Relaxed structures: GaAlN2

Biaxial strain was applied to GaAlN2 in the (010) plane. Positive strain is tensile. Indices refer to the conventional cell of the ordered crystal (Cm). On the hexagonal axes of the simpler crystal in which Al and Ga aren't told apart, (010) is of the type {11-20}. The atoms and the rest of the lattice relaxed, so that the only stress is the imposed one.

GaAlN2 (Cm), -2% biaxial strain in the (010) plane, relaxed in PBE (VASP):
{"group": "Cm", "cell": {"a": 11.42, "b": 3.215, "c": 5.38, "beta": 118.1}, "sites": [["Al", "2a", 0.0022, 0.5, 0.8338], ["Al", "2a", 0.2494, 0, 0.9158], ["Ga", "2a", 0.2514, 0.5, 0.4208], ["Ga", "2a", 0.4985, 0.5, 0.3309], ["N", "2a", 0.0586, 0.5, 0.2227], ["N", "2a", 0.0608, 0, 0.7371], ["N", "2a", 0.3049, 0.5, 0.1268], ["N", "2a", 0.3143, 0, 0.6521]]}

GaAlN2 (Cm), -1% biaxial strain in the (010) plane, relaxed in PBE (VASP):
{"group": "Cm", "cell": {"a": 11.537, "b": 3.193, "c": 5.435, "beta": 118.1}, "sites": [["Al", "2a", 0.0017, 0.5, 0.8337], ["Al", "2a", 0.249, 0, 0.9151], ["Ga", "2a", 0.2509, 0.5, 0.4197], ["Ga", "2a", 0.4982, 0.5, 0.3311], ["N", "2a", 0.059, 0.5, 0.2212], ["N", "2a", 0.0612, 0, 0.7357], ["N", "2a", 0.3055, 0.5, 0.1294], ["N", "2a", 0.3145, 0, 0.6542]]}

GaAlN2 (Cm), +1% biaxial strain in the (010) plane, relaxed in PBE (VASP):
{"group": "Cm", "cell": {"a": 11.77, "b": 3.156, "c": 5.545, "beta": 118.1}, "sites": [["Al", "2a", 0.0008, 0.5, 0.8337], ["Al", "2a", 0.2484, 0, 0.9141], ["Ga", "2a", 0.2501, 0.5, 0.4178], ["Ga", "2a", 0.4977, 0.5, 0.3314], ["N", "2a", 0.0597, 0.5, 0.2185], ["N", "2a", 0.0618, 0, 0.7334], ["N", "2a", 0.3064, 0.5, 0.1335], ["N", "2a", 0.3149, 0, 0.6576]]}

GaAlN2 (Cm), +2% biaxial strain in the (010) plane, relaxed in PBE (VASP):
{"group": "Cm", "cell": {"a": 11.886, "b": 3.14, "c": 5.6, "beta": 118.1}, "sites": [["Al", "2a", 0.0005, 0.5, 0.8337], ["Al", "2a", 0.2482, 0, 0.9137], ["Ga", "2a", 0.2498, 0.5, 0.417], ["Ga", "2a", 0.4976, 0.5, 0.3316], ["N", "2a", 0.0599, 0.5, 0.2175], ["N", "2a", 0.0621, 0, 0.7326], ["N", "2a", 0.3068, 0.5, 0.135], ["N", "2a", 0.3151, 0, 0.659]]}

GaAlN2 (Cm), +2% biaxial strain in the (010) plane, other dimensions held, relaxed in PBE (VASP):
{"group": "Cm", "cell": {"a": 11.886, "b": 3.173, "c": 5.6, "beta": 118.1}, "sites": [["Al", "2a", 0.0007, 0.5, 0.8337], ["Al", "2a", 0.2484, 0, 0.9141], ["Ga", "2a", 0.2501, 0.5, 0.4176], ["Ga", "2a", 0.4978, 0.5, 0.3314], ["N", "2a", 0.0597, 0.5, 0.2182], ["N", "2a", 0.0619, 0, 0.7334], ["N", "2a", 0.3065, 0.5, 0.1338], ["N", "2a", 0.3149, 0, 0.6579]]}
